Computed properties of Ge3Sn2S3Te2 (Cm)

Ge3Sn2S3Te2 was built from Pb3Sn2S3Se2 (R3m; itself made from PbS by substitution) by replacing Se by Te, then replacing Pb by Ge.

We optimised the atoms and lattice with plane-wave PBEsol in VASP, keeping the symmetry. We then ran the hybrid HSE06 (VASP) on the result. For comparison we relaxed it with the machine-learned potential PET-OMAD-S.

Computing times, on virtual CPUs of a shared Intel Xeon server
Method | k-points | One run
PBEsol (VASP) | 9×9×2 | 4.7 min on 2 CPUs
r2SCAN (VASP) | 9×9×2 | 7.2 min on 2 CPUs
HSE06 (VASP) | 8×8×2 | 32 min on 16 CPUs
PET-OMAD-S | n/a | under 1 s on 1 CPU
One run is the wall time to compute the 10-atom cell from scratch, at fixed geometry with those k-points, plus any analysis of its bands, orbitals and charges, which differs between methods. HSE06 (VASP) takes its exact exchange from every second k-point along each axis.

Spin-orbit coupling is left out of the properties listed below, though the crystal holds Te. The formation energy's elemental references include the S8 molecule.

The crystal is monoclinic (Cm). Its primitive cell in POSCAR format:
Ge3Sn2S3Te2
1.0
2.0926 3.5435 -0.0396
4.115 0.0405 -0.0396
-1.8963 -1.0948 -16.4765
S Te Sn Ge
3 2 2 3
Direct
0.6808 0.6808 0.1017
0.485 0.485 0.5147
0.8778 0.8778 0.6888
0.0866 0.0866 0.2948
0.2845 0.2845 0.8819
0.0099 0.0099 0.0099
0.8148 0.8148 0.4233
0.4118 0.4118 0.1947
0.2327 0.2327 0.6097
0.6161 0.6161 0.7806

Sn has 3 S at 2.73 to 2.96 and 3 Te at 3.06 to 3.24 Å.

Band gap (eV): PBEsol gives 0.26, HSE06 gives 0.43
Formation energy (eV/atom): PBEsol gives −0.247, PET-OMAD-S gives −0.254
Volume per atom (Å³): PBEsol gives 23.92, PET-OMAD-S gives 24.05
Bulk modulus (GPa): PET-OMAD-S gives 38

The PBEsol gap is so narrow that the bands may be crossed or inverted.

At 0 K, PET-OMAD-S finds no imaginary vibration in a supercell of 40 atoms.